Relaxed structures: Mg6NAsBi2

In Mg6NAsBi2, every Mg atom was replaced by Ca, Ni, Cu or Zn. Each began in the structure of Mg6NAsBi2, and the atoms and the lattice relaxed within its symmetry.

Mg6NAsBi2 (Fm-3m), unstable to distortion according to a learned potential, relaxed in PBEsol (VASP):
{"group": "Fm-3m", "cell": {"a": 9.353}, "sites": [["As", "4a", 0, 0, 0], ["Bi", "8c", 0.25, 0.25, 0.25], ["Mg", "24e", 0, 0, 0.2732], ["N", "4b", 0, 0, 0.5]]}

Ca6NAsBi2 (Fm-3m), unstable to distortion according to a learned potential, relaxed in PBEsol (VASP):
{"group": "Fm-3m", "cell": {"a": 10.272}, "sites": [["As", "4a", 0, 0, 0], ["Bi", "8c", 0.25, 0.25, 0.25], ["Ca", "24e", 0, 0, 0.2669], ["N", "4b", 0, 0, 0.5]]}

Ni6NAsBi2 (Fm-3m), unstable to distortion according to a learned potential, relaxed in PBEsol (VASP):
{"group": "Fm-3m", "cell": {"a": 8.306}, "sites": [["As", "4a", 0, 0, 0], ["Bi", "8c", 0.25, 0.25, 0.25], ["N", "4b", 0, 0, 0.5], ["Ni", "24e", 0, 0, 0.2772]]}

Cu6NAsBi2 (Fm-3m), unstable to distortion according to a learned potential, relaxed in PBEsol (VASP):
{"group": "Fm-3m", "cell": {"a": 8.637}, "sites": [["As", "4a", 0, 0, 0], ["Bi", "8c", 0.25, 0.25, 0.25], ["Cu", "24e", 0, 0, 0.2758], ["N", "4b", 0, 0, 0.5]]}

Zn6NAsBi2 (Fm-3m), unstable to distortion according to a learned potential, relaxed in PBEsol (VASP):
{"group": "Fm-3m", "cell": {"a": 9.062}, "sites": [["As", "4a", 0, 0, 0], ["Bi", "8c", 0.25, 0.25, 0.25], ["N", "4b", 0, 0, 0.5], ["Zn", "24e", 0, 0, 0.2748]]}
